BaPbGe2O6 (Fm-3m)

BaPbGe2O6 was derived from SrGeO3 (Pm-3m) by making a 1 + 1 superlattice of Sr and Pb (111) planes, then replacing Sr by Ba.

r2SCAN: meta-GGA DFT (VASP), gave the structure
HSE06: hybrid DFT (VASP), relaxed for itself
MACE-MPA-0: machine-learned potential, relaxed for itself
MN15-L: meta-GGA DFT (VASP), at the r2SCAN geometry

Computing times, on virtual CPUs of a shared Intel Xeon server
Method | k-points | One run
r2SCAN (VASP) | 7×7×7 | not given
MN15-L (VASP) | 7×7×7 | not given
MS2 (GPAW) | 7×7×7 | 3.9 min on 4 CPUs
M06-2X (VASP) | 4×4×4 | not given
HSE06 (VASP) | 6×6×6 | not given
MACE-MPA-0 | n/a | under 1 s on 1 CPU
One run is the wall time to compute the 10-atom cell from scratch, at fixed geometry with those k-points, plus any analysis of its bands, orbitals and charges, which differs between methods. HSE06 (VASP) takes its exact exchange from every second k-point along each axis.

Spin-orbit coupling is left out of the properties listed below, though the crystal holds Pb. MN15-L is a nonseparable meta-GGA of the Minnesota family, fitted mostly to molecules. MN15-L typically makes a semiconductor's gap 0.5 eV too narrow.

{"space_group": "Fm-3m (No. 225)", "abc_angstrom": [7.765, 7.765, 7.765], "angles": [90, 90, 90], "sites": [["O", "24d", 0, 0.25, 0.25], ["Ge", "8c", 0.25, 0.25, 0.25], ["Pb", "4a", 0, 0, 0], ["Ba", "4b", 0, 0, 0.5]]}

Ge has 6 O at 1.94 Å.

Property | Method and value
Band gap (eV) | r2SCAN gives 0.04, HSE06 gives 0.88, MN15-L gives 0.31
Formation energy (eV/atom) | r2SCAN gives −1.938, HSE06 gives −1.769, MACE-MPA-0 gives −1.827
Volume per atom (Å³) | r2SCAN gives 11.71, HSE06 gives 11.58, MACE-MPA-0 gives 12.32
Bulk modulus (GPa) | r2SCAN gives 179, MACE-MPA-0 gives 159
Harmonic-mean electron mass (m_e) | MN15-L gives 0.143
Shear modulus (GPa) | r2SCAN gives 120, MACE-MPA-0 gives 90
Debye temperature from elasticity (K) | r2SCAN gives 551, MACE-MPA-0 gives 485

M06-2X typically makes a semiconductor's gap 2.3 eV too wide. The hybrid M06-2X in the program VASP disagrees on the band gap, giving 4.88 eV.

At 0 K, PBEsol in the program VASP finds no imaginary vibration at the zone centre, though MACE-MPA-0 finds a vibration that is very soft or unstable.